Relaxed structures from a DFT study of interstitial Co in BN (F-43m)

They can include metastable forms and reference structures, such as a clean host or a free molecule. Learned potentials proposed many of the starting structures, and made any amorphous part.

A periodic cell (B64CoN64, charge +3), relaxed in r2SCAN with forces of up to 0.13 eV/Å left:
129
Lattice="-7.2194 0 7.2194 0 7.2194 7.2194 -7.2194 7.2194 0" pbc="T T T"
B -3.591 3.573 0.031
B -5.45 5.448 0.035
B -3.608 1.804 1.804
B -0.027 1.788 1.788
B -5.42 3.608 1.814
B -1.813 3.597 1.804
B -7.23 5.42 1.809
B -3.618 5.406 1.809
B -5.436 7.206 1.796
N -2.713 2.704 2.703
N -4.519 4.509 2.702
N -6.326 6.313 2.701
N -8.131 8.116 2.7
B -3.589 0.033 3.573
B -5.419 1.814 3.609
B -1.812 1.804 3.597
B -7.222 3.61 3.611
B -3.618 3.608 3.608
B -0.04 3.581 3.581
B -8.996 5.443 3.591
B -5.421 5.409 3.609
B -1.821 5.408 3.609
B -7.223 7.216 3.597
B -3.615 7.201 3.605
B -5.471 8.968 3.564
N -4.518 2.704 4.508
N -6.324 4.51 4.508
N -2.713 4.509 4.507
N -8.112 6.33 4.513
N -4.517 6.314 4.505
N -9.927 8.121 4.506
N -6.326 8.117 4.505
N -8.127 9.922 4.506
B -5.45 0.035 5.448
B -7.23 1.808 5.421
B -3.617 1.809 5.407
B -8.997 3.595 5.444
B -5.42 3.608 5.41
B -1.82 3.608 5.408
B -7.207 5.415 5.416
B -3.618 5.41 5.41
B -5.414 7.209 5.409
B -1.815 7.213 5.421
B -8.991 7.257 5.408
B -7.244 9.003 5.403
B -3.581 8.986 5.418
B -10.597 5.55 5.524
B -0.054 5.453 5.453
B -5.596 10.809 5.609
N -6.326 2.704 6.312
N -8.111 4.514 6.329
N -4.517 4.507 6.312
N -6.314 6.317 6.315
N -2.715 6.314 6.313
N -11.739 8.119 6.315
N -8.118 8.127 6.314
N -4.514 8.121 6.309
N -9.931 9.922 6.309
N -6.364 9.885 6.348
N -8.132 11.73 6.317
N -9.884 6.387 6.386
B -5.436 1.797 7.206
B -7.223 3.598 7.216
B -3.616 3.604 7.201
B -5.414 5.409 7.21
B -1.815 5.42 7.214
B -10.842 7.242 7.243
B -7.214 7.215 7.216
B -3.608 7.214 7.215
B -0.024 7.228 7.228
B -9.029 9.027 7.211
B -5.407 8.998 7.238
B -1.808 9.013 7.223
B -8.993 5.406 7.255
B -7.259 10.836 7.252
N -8.132 2.702 8.114
N -9.928 4.507 8.118
N -6.325 4.506 8.116
N -11.74 6.316 8.117
N -8.118 6.314 8.125
N -4.514 6.309 8.121
N -13.551 8.116 8.114
N -9.927 8.114 8.113
N -6.316 8.118 8.118
N -2.715 8.118 8.118
N -11.744 9.906 8.101
N -8.126 9.924 8.119
N -4.518 9.918 8.123
N -9.923 11.724 8.106
N -6.33 11.731 8.122
N -8.133 13.534 8.118
B -5.47 3.565 8.969
B -7.244 5.401 9.004
B -3.581 5.417 8.987
B -9.028 7.21 9.028
B -5.407 7.238 8.999
B -1.807 7.222 9.013
B -10.848 8.963 8.963
B -7.216 9.025 9.025
B -9.004 10.835 8.995
N -11.694 11.649 9.838
N -8.128 4.508 9.921
N -9.932 6.31 9.92
N -6.36 6.348 9.887
N -11.744 8.102 9.905
N -8.125 8.12 9.923
N -4.517 8.123 9.918
N -13.556 9.914 9.913
N -9.868 9.865 9.863
N -6.324 9.926 9.925
N -8.133 11.73 9.925
N -9.934 13.53 9.921
B -10.912 10.509 10.511
B -5.592 5.599 10.805
B -7.258 7.251 10.838
B -9.004 8.995 10.837
N -11.691 9.836 11.648
N -8.132 6.319 11.729
N -9.922 8.108 11.723
N -6.329 8.123 11.73
N -8.133 9.927 11.73
N -13.591 11.741 11.741
Co -11.659 11.699 11.704
N -11.754 13.593 11.703
N -9.828 11.851 11.847
N -8.133 8.12 13.532
N -9.933 9.923 13.528
N -13.55 13.541 13.539
N -11.764 11.694 13.593

A periodic cell (B64CoN64, net moment 1 μB), relaxed in r2SCAN with forces of up to 0.24 eV/Å left:
129
Lattice="-7.2194 0 7.2194 0 7.2194 7.2194 -7.2194 7.2194 0" pbc="T T T"
B -1.794 1.773 0.035
B -1.786 0.046 1.761
B -1.803 3.599 1.818
B -3.615 5.405 1.815
B -5.414 7.215 1.811
N -2.715 2.704 2.71
N -4.523 4.507 2.711
N -6.32 6.316 2.709
N -8.111 8.137 2.703
B -8.94 5.54 3.488
B -3.659 0.117 3.585
B -1.806 1.809 3.611
B -7.231 3.608 3.627
B -3.618 3.608 3.614
B -0.006 3.606 3.612
B -5.422 5.411 3.615
B -1.812 5.411 3.616
B -7.216 7.232 3.609
B -3.615 7.211 3.621
B -5.427 9.013 3.62
N -4.523 2.707 4.512
N -6.326 4.509 4.516
N -2.715 4.508 4.516
N -8.126 6.323 4.504
N -4.523 6.314 4.518
N -9.94 8.132 4.51
N -6.33 8.118 4.514
N -8.13 9.926 4.513
B -5.434 0.022 5.421
B -7.204 1.786 5.428
B -3.62 1.806 5.421
B -5.421 3.604 5.422
B -1.812 3.608 5.418
B -7.23 5.4 5.419
B -3.618 5.412 5.419
B -0.006 5.414 5.42
B -9.05 7.2 5.408
B -5.432 7.216 5.418
B -1.803 7.208 5.427
B -7.238 9.019 5.419
B -5.428 10.822 5.424
B -8.91 3.494 5.531
B -3.61 8.983 5.464
B -10.697 5.178 5.625
N -6.307 2.696 6.329
N -4.523 4.512 6.318
N -9.918 6.278 6.344
N -6.34 6.316 6.308
N -2.715 6.314 6.32
N -11.732 8.117 6.324
N -8.148 8.114 6.313
N -4.53 8.112 6.325
N -9.939 9.927 6.317
N -6.34 9.925 6.319
N -8.13 11.731 6.318
N -8.084 4.487 6.358
B -7.204 3.599 7.241
B -3.62 3.604 7.22
B -9.008 5.393 7.246
B -5.441 5.418 7.208
B -1.805 5.416 7.217
B -14.427 7.21 7.219
B -10.838 7.203 7.225
B -7.243 7.219 7.215
B -3.62 7.232 7.212
B -12.626 9.015 7.23
B -9.043 9.022 7.224
B -5.436 9.024 7.221
B -7.238 10.827 7.226
B -5.426 12.626 7.233
B -3.609 10.781 7.264
N -8.112 2.697 8.139
N -9.927 4.495 8.138
N -6.34 4.508 8.109
N -11.736 6.306 8.129
N -8.139 6.315 8.121
N -4.542 6.357 8.074
N -13.529 8.115 8.128
N -9.94 8.117 8.127
N -6.347 8.133 8.111
N -2.708 8.129 8.114
N -11.733 9.92 8.125
N -8.148 9.931 8.13
N -4.53 9.919 8.132
N -9.939 11.734 8.111
N -6.331 11.73 8.126
N -8.111 13.542 8.107
B -3.655 5.442 8.911
B -5.432 3.606 9.005
B -7.246 5.417 9.009
B -9.037 7.218 9.028
B -5.446 7.242 9.004
B -14.427 9.027 9.036
B -10.838 9.021 9.042
B -7.243 9.031 9.027
B -3.62 9.035 9.014
B -9.05 10.838 9.045
B -5.432 10.828 9.03
B -7.216 12.637 9.014
N -11.874 11.819 9.748
N -9.888 13.652 9.805
N -8.128 4.51 9.929
N -9.933 6.313 9.931
N -6.389 6.354 9.89
N -11.736 8.115 9.938
N -8.14 8.123 9.929
N -4.542 8.171 9.885
N -13.536 9.925 9.932
N -6.341 9.937 9.928
N -8.127 11.741 9.922
N -9.92 9.901 9.965
B -5.545 5.462 10.784
B -7.246 7.237 10.828
B -5.441 9.039 10.828
B -9.009 9.001 10.852
Co -10.764 12.477 10.997
B -10.703 10.624 11.063
N -11.88 13.718 11.639
N -8.128 6.315 11.733
N -9.927 8.107 11.749
N -6.341 8.137 11.736
N -13.549 11.736 11.727
N -11.763 9.866 11.776
N -8.085 9.885 11.758
N -9.882 11.424 12.038
N -8.113 8.105 13.546
N -13.535 13.531 13.537
N -9.905 9.848 13.615
N -11.761 11.686 13.599

A periodic cell (B64CoN64, charge +2, net moment 1 μB), relaxed in r2SCAN with forces of up to 0.17 eV/Å left:
129
Lattice="-7.2194 0 7.2194 0 7.2194 7.2194 -7.2194 7.2194 0" pbc="T T T"
B -3.598 3.585 0.034
B -5.44 5.437 0.039
B -3.609 1.805 1.805
B -0.023 1.789 1.789
B -5.421 3.608 1.814
B -1.809 3.6 1.805
B -3.614 5.408 1.81
B -5.434 7.202 1.796
N -2.71 2.706 2.705
N -4.518 4.509 2.704
N -6.329 6.31 2.703
N -8.132 8.115 2.7
B -3.598 0.038 3.586
B -5.421 1.815 3.609
B -1.808 1.806 3.601
B -3.615 3.608 3.608
B -0.023 3.585 3.585
B -9.014 5.441 3.604
B -5.423 5.409 3.608
B -1.812 5.407 3.609
B -7.229 7.212 3.602
B -3.614 7.198 3.604
B -5.463 8.954 3.572
N -4.518 2.706 4.508
N -6.327 4.511 4.509
N -2.709 4.508 4.507
N -8.118 6.331 4.514
N -4.518 6.311 4.506
N -9.922 8.129 4.507
N -6.333 8.106 4.506
N -8.12 9.924 4.506
B -5.439 0.041 5.438
B -3.614 1.811 5.409
B -9.014 3.608 5.441
B -5.423 3.608 5.409
B -1.811 3.609 5.408
B -7.217 5.415 5.416
B -3.615 5.409 5.409
B -0.033 5.444 5.444
B -5.418 7.207 5.411
B -1.81 7.21 5.417
B -9 7.254 5.416
B -7.237 9.006 5.406
B -3.591 8.976 5.41
B -10.663 5.555 5.535
B -5.543 10.787 5.586
N -6.33 2.706 6.309
N -8.117 4.516 6.33
N -4.518 4.507 6.31
N -6.318 6.315 6.314
N -2.712 6.311 6.311
N -11.738 8.127 6.318
N -8.117 8.129 6.317
N -4.515 8.113 6.312
N -9.927 9.924 6.308
N -6.353 9.891 6.349
N -8.124 11.73 6.315
N -9.888 6.389 6.387
B -5.434 1.796 7.203
B -7.229 3.602 7.213
B -3.614 3.603 7.199
B -5.418 5.41 7.208
B -1.81 5.416 7.211
B -10.839 7.243 7.244
B -7.215 7.216 7.218
B -3.61 7.213 7.214
B -0.018 7.224 7.223
B -9.026 9.029 7.213
B -5.407 9 7.239
B -1.813 9.016 7.219
B -7.248 10.834 7.247
B -9.001 5.414 7.252
N -8.133 2.701 8.113
N -9.923 4.509 8.126
N -6.332 4.507 8.106
N -11.738 6.318 8.124
N -8.117 6.317 8.127
N -4.515 6.312 8.114
N -13.551 8.114 8.113
N -9.926 8.116 8.116
N -6.316 8.12 8.12
N -2.716 8.118 8.116
N -11.745 9.902 8.091
N -8.126 9.926 8.12
N -4.516 9.918 8.128
N -9.919 11.724 8.099
N -6.333 11.732 8.13
N -8.132 13.533 8.118
B -5.464 3.571 8.957
B -7.237 5.405 9.007
B -3.59 5.409 8.979
B -9.026 7.212 9.029
B -5.407 7.238 9.001
B -1.812 7.219 9.016
B -10.849 8.965 8.966
B -7.219 9.026 9.027
B -9.013 10.834 9
B -7.235 12.635 9.031
N -11.717 11.659 9.789
N -8.121 4.507 9.922
N -9.927 6.309 9.922
N -6.35 6.35 9.892
N -11.745 8.091 9.9
N -8.125 8.121 9.925
N -4.516 8.13 9.916
N -13.551 9.911 9.91
N -9.886 9.87 9.87
N -6.327 9.928 9.927
N -8.141 11.73 9.928
N -9.941 13.53 9.921
B -10.946 10.514 10.52
B -5.542 5.584 10.789
B -7.247 7.247 10.835
B -9.011 8.999 10.835
B -7.23 10.831 10.832
N -8.124 6.317 11.729
N -9.918 8.1 11.723
N -6.333 8.133 11.731
N -11.718 9.784 11.659
N -8.141 9.93 11.729
N -13.576 11.736 11.736
Co -11.646 11.681 11.683
N -11.742 13.631 11.724
N -9.835 11.857 11.852
B -7.235 9.031 12.636
N -8.133 8.12 13.531
N -9.942 9.923 13.526
N -13.542 13.541 13.538
N -11.748 11.719 13.626

A periodic cell (B64CoN64, charge +3), relaxed in r2SCAN with forces of up to 0.12 eV/Å left:
129
Lattice="-7.2194 0 7.2194 0 7.2194 7.2194 -7.2194 7.2194 0" pbc="T T T"
B -3.647 1.861 1.802
B -5.415 3.636 1.807
B -7.174 5.394 1.84
B -8.79 7.229 2.063
N -2.713 2.727 2.694
N -4.511 4.533 2.701
N -6.312 6.337 2.71
N -8.06 8.208 2.744
B -3.614 0.058 3.634
B -5.42 1.83 3.604
B -1.817 1.859 3.631
B -7.208 3.618 3.613
B -3.619 3.631 3.601
B -8.995 5.408 3.643
B -5.41 5.424 3.603
B -7.176 7.233 3.652
N -4.515 2.725 4.5
N -6.318 4.532 4.505
N -2.713 4.538 4.507
N -8.109 6.34 4.522
N -4.519 6.341 4.498
N -6.314 8.147 4.512
N -9.923 8.161 4.52
N -8.128 9.957 4.511
B -5.411 0.029 5.405
B -7.203 1.838 5.394
B -3.619 1.828 5.411
B -9.015 3.645 5.4
B -5.424 3.621 5.391
B -1.82 3.617 5.391
B -10.829 5.443 5.414
B -7.217 5.428 5.417
B -3.645 5.423 5.375
B -9.025 7.245 5.427
B -5.437 7.233 5.386
B -7.228 9.048 5.418
N -6.317 2.73 6.303
N -8.124 4.535 6.306
N -4.522 4.532 6.301
N -9.928 6.34 6.309
N -6.316 6.338 6.309
N -2.719 6.38 6.253
N -11.733 8.143 6.305
N -8.121 8.145 6.317
N -4.572 8.192 6.251
N -9.931 9.949 6.309
N -6.324 9.953 6.315
N -8.098 11.73 6.286
B -3.541 7.546 6.928
B -8.899 12.555 7.125
B -7.188 0.054 7.193
B -5.419 1.818 7.199
B -8.983 1.874 7.178
B -10.835 3.649 7.21
B -7.23 3.63 7.199
B -3.653 3.586 7.166
B -12.629 5.443 7.218
B -9.028 5.439 7.215
B -5.463 5.404 7.179
B -10.829 7.242 7.214
B -7.226 7.238 7.221
B -9.028 9.038 7.219
B -5.444 9.072 7.226
B -7.203 10.828 7.229
N -2.784 8.24 8.019
N -8.122 2.732 8.111
N -9.931 4.534 8.111
N -6.339 4.514 8.114
N -11.733 6.341 8.114
N -8.125 6.338 8.116
N -13.536 8.147 8.114
N -9.931 8.146 8.115
N -6.313 8.138 8.118
N -11.746 9.939 8.108
N -8.126 9.949 8.12
N -4.529 9.963 8.111
N -9.964 11.699 8.123
N -6.319 11.751 8.117
N -8.078 13.555 8.138
N -4.624 6.21 8.218
Co -2.787 6.383 8.165
B -7.201 1.849 9.009
B -9.033 3.639 9.016
B -5.47 3.577 9.01
B -3.911 5.16 8.981
B -10.83 5.438 9.016
B -7.24 5.433 9.021
B -12.625 7.239 9.017
B -9.028 7.242 9.017
B -10.832 9.036 9.016
B -7.218 9.04 9.027
B -5.45 7.239 9.054
B -9.008 10.817 9.054
N -8.132 4.533 9.922
N -9.93 6.341 9.918
N -6.337 6.332 9.937
N -11.735 8.145 9.919
N -8.122 8.145 9.919
N -4.509 8.136 9.911
N -13.548 9.943 9.923
N -9.931 9.946 9.924
N -6.317 9.947 9.917
N -8.119 11.747 9.926
N -11.784 11.684 9.993
N -9.822 13.656 10.016
B -7.232 3.639 10.826
B -9.033 5.44 10.815
B -10.829 7.242 10.81
B -7.223 7.25 10.822
B -12.634 9.044 10.821
B -9.013 9.05 10.813
B -10.823 10.828 10.85
B -5.446 5.445 10.856
N -8.122 6.342 11.721
N -6.314 8.145 11.719
N -9.922 8.157 11.712
N -8.118 9.95 11.722
N -11.738 9.955 11.723
N -13.547 11.757 11.733
N -9.927 11.757 11.72
N -11.728 13.561 11.718
B -7.202 5.45 12.611
B -8.977 7.284 12.576
B -10.816 9.103 12.574
B -12.638 10.861 12.637
N -8.112 8.153 13.52
N -9.922 9.967 13.513
N -11.737 11.762 13.528
N -13.539 13.563 13.529

A periodic cell (B64CoN64, net moment 1 μB), relaxed in r2SCAN with forces of up to 0.28 eV/Å left:
129
Lattice="-7.2194 0 7.2194 0 7.2194 7.2194 -7.2194 7.2194 0" pbc="T T T"
B -1.797 1.79 0.012
B -5.414 7.194 1.815
B -7.209 8.999 1.806
N -2.758 2.909 2.463
N -4.551 4.544 2.683
N -6.305 6.282 2.711
N -8.055 8.057 2.676
B -3.509 3.794 3.409
B -7.219 3.594 3.63
B -5.422 5.398 3.623
B -7.178 7.151 3.622
B -3.607 7.199 3.62
B -5.41 8.998 3.623
B -7.211 10.8 3.614
B -8.791 8.753 3.735
Co -3.31 2.025 3.923
N -6.329 4.507 4.533
N -2.694 4.515 4.493
N -8.061 6.236 4.537
N -4.509 6.295 4.521
N -9.673 7.808 4.476
N -6.303 8.087 4.527
N -8.088 9.87 4.532
N -4.765 2.676 4.725
B -9.018 3.59 5.433
B -10.817 5.39 5.433
B -7.202 5.38 5.435
B -3.615 5.396 5.424
B -5.404 7.194 5.434
B -1.806 7.195 5.427
B -7.195 8.988 5.449
B -3.606 9.004 5.428
B -9.04 10.784 5.409
B -5.414 10.805 5.421
B -7.225 12.602 5.42
B -5.486 3.648 5.482
B -8.958 7.118 5.488
B -3.852 1.91 5.644
N -8.116 4.492 6.335
N -4.52 4.516 6.349
N -9.916 6.283 6.345
N -6.306 6.3 6.341
N -2.709 6.293 6.326
N -4.507 8.102 6.328
N -6.313 9.9 6.325
N -8.133 11.692 6.311
N -6.364 2.699 6.377
N -11.772 8.068 6.383
N -8.098 8.088 6.354
N -9.961 9.917 6.357
B -7.228 3.593 7.249
B -9.018 5.407 7.224
B -5.408 5.412 7.248
B -10.827 7.19 7.238
B -3.607 7.202 7.235
B -9.03 8.993 7.234
B -5.418 9.008 7.225
B -7.227 10.798 7.223
B -9.027 12.602 7.221
B -5.419 12.608 7.222
B -7.224 14.408 7.229
B -7.202 7.201 7.253
B -12.674 9.002 7.268
B -10.838 10.831 7.255
N -8.107 2.692 8.125
N -9.913 4.538 8.084
N -6.308 4.501 8.143
N -11.737 6.302 8.121
N -8.109 6.303 8.141
N -4.503 6.305 8.146
N -13.544 8.092 8.139
N -9.929 8.101 8.133
N -6.304 8.105 8.145
N -2.7 8.111 8.126
N -11.74 9.909 8.143
N -8.124 9.899 8.129
N -4.54 9.922 8.091
N -9.926 11.708 8.134
N -6.327 11.705 8.119
N -8.123 13.501 8.119
B -8.974 3.64 8.972
B -10.828 5.425 8.996
B -7.201 5.404 9.043
B -9.018 7.204 9.035
B -10.83 9.004 9.04
B -7.216 9.004 9.04
B -3.607 9.068 8.954
B -12.634 10.812 9.046
B -9.022 10.802 9.034
B -5.426 10.813 9.024
B -10.819 12.603 9.032
B -7.219 12.603 9.028
B -9.014 14.406 9.022
B -5.397 7.21 9.051
N -8.097 4.506 9.932
N -9.924 6.304 9.927
N -6.303 6.306 9.944
N -11.731 8.098 9.936
N -8.119 8.103 9.939
N -4.503 8.114 9.942
N -13.533 9.899 9.937
N -9.923 9.904 9.938
N -6.322 9.912 9.944
N -11.726 11.71 9.941
N -8.115 11.698 9.932
N -9.903 13.472 9.904
B -9.003 5.413 10.83
B -7.224 7.192 10.847
B -9.022 9.002 10.844
B -10.825 10.806 10.843
B -12.626 12.614 10.843
B -8.998 12.59 10.844
B -5.497 9.008 10.898
B -10.749 14.324 10.85
N -8.121 6.296 11.739
N -9.925 8.099 11.743
N -11.728 9.902 11.741
N -8.121 9.905 11.746
N -13.534 11.707 11.739
N -9.918 11.706 11.743
N -6.35 8.075 11.759
N -11.717 13.508 11.75
B -7.236 9.005 12.668
B -12.641 14.406 12.651
N -9.924 9.909 13.546
N -11.734 11.713 13.535
N -13.545 13.502 13.542
N -8.129 8.094 13.551
B -10.826 10.829 14.432

A periodic cell (B140CoN140, charge +3), relaxed in r2SCAN with forces of up to 0.11 eV/Å left:
281
Lattice="0 -10.829 -7.2194 10.829 7.2194 0 7.2194 0 10.829" pbc="T T T"
N 0.905 -9.921 -6.318
N 2.706 -8.122 -6.316
N 9.937 -4.504 -6.321
B 3.59 -9.026 -5.409
B 1.8 -7.217 -5.415
B 5.375 -7.218 -5.376
B 7.181 -5.377 -5.411
B 9.024 -3.599 -5.417
B 10.828 -1.799 -5.417
N 2.705 -9.924 -4.508
N 0.9 -8.12 -4.511
N 4.493 -8.127 -4.491
N 2.706 -6.317 -4.511
N 6.32 -6.322 -4.518
N 4.51 -4.513 -4.512
N 8.12 -4.516 -4.518
N 6.315 -2.709 -4.512
N 9.925 -2.707 -4.514
B 1.799 -9.019 -3.606
B 3.593 -7.213 -3.595
B 7.213 -7.181 -3.572
B 1.809 -5.412 -3.614
B 5.403 -5.405 -3.601
B 9.019 -5.375 -3.574
B 3.607 -3.609 -3.609
B 7.211 -3.606 -3.608
B 10.83 -3.598 -3.607
B 9.02 -1.809 -3.616
B 10.828 0.001 -3.616
N 2.699 -8.117 -2.7
N 6.321 -8.12 -2.711
N 4.51 -6.315 -2.705
N 8.126 -6.296 -2.691
N 2.706 -4.512 -2.707
N 6.314 -4.513 -2.707
N 9.927 -4.498 -2.697
N 4.51 -2.71 -2.709
N 8.118 -2.71 -2.709
N 11.728 -2.702 -2.704
N 6.312 -0.908 -2.711
N 9.923 -0.906 -2.711
N 8.118 0.904 -2.705
N 11.734 0.905 -2.71
B 3.601 -9.017 -1.796
B 5.41 -7.211 -1.797
B 9.026 -7.213 -1.787
B 3.608 -5.411 -1.802
B 7.213 -5.401 -1.788
B 10.829 -5.408 -1.793
B 1.815 -3.604 -1.813
B 5.407 -3.613 -1.805
B 9.019 -3.602 -1.795
B 12.631 -3.605 -1.803
B 3.606 -1.811 -1.812
B 7.207 -1.821 -1.816
B 10.826 -1.807 -1.802
B 5.394 -0.018 -1.826
B 9.011 -0.029 -1.834
B 12.635 0.003 -1.8
B 7.183 1.787 -1.843
B 10.86 1.815 -1.832
N 8.115 2.745 -0.959
N 4.511 -8.117 -0.903
N 8.123 -8.12 -0.904
N 2.705 -6.314 -0.898
N 6.316 -6.314 -0.901
N 9.925 -6.313 -0.901
N 4.509 -4.514 -0.901
N 8.119 -4.505 -0.896
N 11.729 -4.507 -0.901
N 2.706 -2.709 -0.904
N 6.311 -2.712 -0.905
N 9.922 -2.702 -0.896
N 13.533 -2.7 -0.903
N 0.908 -0.896 -0.907
N 4.505 -0.909 -0.908
N 8.114 -0.909 -0.908
N 11.732 -0.905 -0.897
N 6.305 0.896 -0.914
N 9.954 0.873 -0.931
N 11.73 2.711 -0.9
N 9.941 4.525 -0.91
B 7.281 3.914 -0.286
B 9.146 1.702 -0.099
B 5.418 -9.014 -0.001
B 3.613 -7.216 0.004
B 7.218 -7.215 0.004
B 5.413 -5.414 0.004
B 9.018 -5.412 0.006
B 12.627 -5.409 -0.008
B 3.609 -3.614 -0.002
B 7.212 -3.613 0.005
B 10.825 -3.608 0.005
B 14.441 -3.591 -0.012
B 1.814 -1.798 -0.009
B 5.396 -1.827 -0.01
B 9.019 -1.815 0.005
B 12.637 -1.806 0.005
B 7.171 -0.055 -0.049
B 3.589 -0.015 -0.012
B 10.855 -0.031 0.014
B 5.36 1.769 -0.042
B 12.645 1.804 0.003
B 10.868 3.646 -0.02
B 9.072 5.471 -0.037
N 8.037 4.616 0.793
N 6.319 -8.117 0.902
N 4.511 -6.315 0.905
N 8.121 -6.316 0.903
N 11.718 -6.315 0.89
N 2.705 -4.515 0.905
N 6.314 -4.512 0.905
N 9.922 -4.509 0.903
N 13.532 -4.492 0.886
N 4.504 -2.714 0.903
N 8.117 -2.707 0.905
N 11.728 -2.703 0.906
N 15.345 -2.698 0.896
N 2.702 -0.907 0.902
N 6.298 -0.918 0.898
N 9.921 -0.901 0.909
N 13.538 -0.902 0.905
N 8.084 0.844 0.909
N 4.489 0.88 0.9
N 11.736 0.895 0.91
N 9.977 2.705 0.929
N 11.738 4.519 0.904
N 6.203 2.578 1.005
Co 8.053 2.756 0.958
B 7.222 -9.016 1.802
B 5.416 -7.217 1.806
B 9.02 -7.218 1.805
B 3.615 -5.418 1.809
B 7.217 -5.416 1.807
B 10.816 -5.411 1.803
B 5.412 -3.617 1.807
B 9.02 -3.614 1.81
B 12.629 -3.598 1.806
B 16.256 -3.584 1.788
B 3.596 -1.821 1.804
B 7.213 -1.824 1.809
B 10.832 -1.813 1.816
B 14.444 -1.798 1.804
B 5.348 -0.066 1.797
B 1.808 0.01 1.804
B 9.039 -0.04 1.847
B 12.65 -0.012 1.817
B 6.913 1.524 1.767
B 12.646 3.606 1.808
B 10.871 5.455 1.8
B 10.88 1.754 1.852
B 9.277 3.587 2.088
N 6.321 -9.92 2.704
N 8.122 -8.118 2.706
N 6.316 -6.317 2.708
N 9.926 -6.317 2.708
N 4.511 -4.514 2.71
N 8.12 -4.513 2.709
N 11.72 -4.503 2.706
N 15.346 -4.49 2.687
N 6.314 -2.711 2.71
N 9.923 -2.707 2.711
N 13.536 -2.702 2.705
N 4.492 -0.923 2.714
N 8.117 -0.913 2.719
N 11.734 -0.906 2.712
N 15.343 -0.902 2.708
N 9.931 0.89 2.719
N 13.54 0.898 2.713
N 11.742 2.7 2.724
N 13.531 4.506 2.711
N 11.744 6.332 2.709
N 6.266 0.825 2.783
N 8.236 2.806 2.812
N 9.999 4.583 2.753
B 7.232 -10.811 3.601
B 9.021 -9.02 3.605
B 7.218 -7.217 3.609
B 10.818 -7.219 3.609
B 5.416 -5.418 3.61
B 9.02 -5.415 3.611
B 12.597 -5.38 3.615
B 7.22 -3.617 3.613
B 10.821 -3.606 3.613
B 14.435 -3.589 3.605
B 5.412 -1.821 3.618
B 9.028 -1.82 3.623
B 12.636 -1.806 3.616
B 16.246 -1.798 3.608
B 3.598 0 3.617
B 10.844 -0.022 3.631
B 14.445 -0.003 3.614
B 12.653 1.791 3.627
B 14.442 3.603 3.613
B 12.643 5.42 3.614
B 7.223 -0.044 3.653
B 5.377 1.81 3.651
B 9.058 1.765 3.66
B 10.888 3.601 3.67
N 8.121 -6.317 4.513
N 11.735 -6.323 4.512
N 6.316 -4.514 4.514
N 9.928 -4.515 4.513
N 13.519 -4.496 4.506
N 4.511 -2.712 4.516
N 8.123 -2.713 4.516
N 11.727 -2.705 4.513
N 15.341 -2.707 4.51
N 6.316 -0.919 4.528
N 9.928 -0.908 4.518
N 13.538 -0.905 4.514
N 17.145 -0.901 4.513
N 4.501 0.902 4.526
N 8.124 0.895 4.518
N 11.737 0.895 4.519
N 15.342 0.901 4.515
N 9.945 2.705 4.531
N 13.541 2.705 4.52
N 11.749 4.516 4.531
N 13.536 6.319 4.517
B 7.22 -5.415 5.412
B 10.822 -5.412 5.419
B 5.418 -3.613 5.413
B 9.027 -3.613 5.415
B 12.62 -3.596 5.419
B 7.224 -1.815 5.422
B 10.83 -1.809 5.421
B 14.437 -1.804 5.414
B 5.415 0.001 5.422
B 9.031 -0.011 5.428
B 12.638 -0.009 5.419
B 16.243 0 5.413
B 7.22 1.807 5.423
B 10.843 1.793 5.433
B 14.443 1.799 5.415
B 12.647 3.607 5.427
B 14.442 5.416 5.415
N 8.124 -4.512 6.316
N 6.321 -2.709 6.319
N 9.927 -2.71 6.317
N 8.125 -0.905 6.318
N 11.731 -0.906 6.318
N 15.339 -0.904 6.318
N 6.319 0.907 6.315
N 9.928 0.9 6.318
N 13.537 0.899 6.319
N 17.144 0.904 6.319
N 11.735 2.706 6.321
N 15.342 2.707 6.32
N 13.54 4.515 6.322
N 15.342 6.323 6.316
B 7.234 -3.604 7.207
B 9.031 -1.804 7.217
B 12.628 -1.81 7.216
B 7.227 0.007 7.215
B 10.826 -0.007 7.217
B 14.432 -0.01 7.21
B 9.023 1.805 7.221
B 12.627 1.795 7.21
B 16.244 1.804 7.209
B 10.82 3.61 7.216
B 14.441 3.611 7.206
B 16.257 5.43 7.201
N 8.127 -2.704 8.119
N 6.323 -0.894 8.115
N 9.927 -0.904 8.12
N 8.123 0.906 8.119
N 11.727 0.898 8.117
N 9.923 2.708 8.118
N 13.529 2.708 8.115
N 17.153 2.711 8.118
N 15.349 4.529 8.11
B 7.242 -1.783 9.005
B 9.026 0.005 9.016
B 10.814 1.799 9.012
B 12.595 3.604 8.983
B 16.298 3.658 8.969
B 14.449 5.481 8.961
N 9.924 0.902 9.923
N 11.725 2.705 9.918
N 13.469 4.558 9.858
